Crystal record: Ta3TiSi4 (Fmmm)

Ta3TiSi4 was built from TiSi (Pmm2) by replacing 75% of the Ti by Ta in an ordered pattern.

The geometry is from PBE (VASP, 450 eV cutoff) under symmetry constraints.

Computing times, on virtual CPUs of a shared server
Method | k-points | One run
PBE (VASP) | 9×9×9 | 3.9 min on 2 CPUs
One run is the wall time to compute the 8-atom cell from scratch, at fixed geometry with those k-points, plus any analysis of its bands, orbitals and charges, which differs between methods.

A machine-learned potential finds that this structure, once disturbed, distorts and gains at least 37 meV per atom. The density of states is a broadened average over interpolated bands, and can be 20% or more from the value at the Fermi level itself.

The crystal is orthorhombic (Fmmm). Its primitive cell in POSCAR format:
Ta3TiSi4
1.0
3.7661 -3.5722 0
3.7661 3.5722 0
0 3.5722 4.6359
Si Ta Ti
4 3 1
Direct
0.5254 0.9746 0.0508
0.5254 0.9746 0.5508
0.0254 0.4746 0.0508
0.0254 0.4746 0.5508
0.5254 0.4746 0.5508
0.5254 0.4746 0.0508
0.0254 0.9746 0.0508
0.0254 0.9746 0.5508

Formation energy (eV/atom): PBE gives −0.311
Volume per atom (Å³): PBE gives 15.59
Density of states within 0.4 eV of E_F (states/eV per atom): PBE gives 0.45

It has no band gap in PBE, and the states at the Fermi level are mainly Ta d and Ti d. The machine-learned potential SevenNet-0 has no result, as it relaxes the crystal to another structure.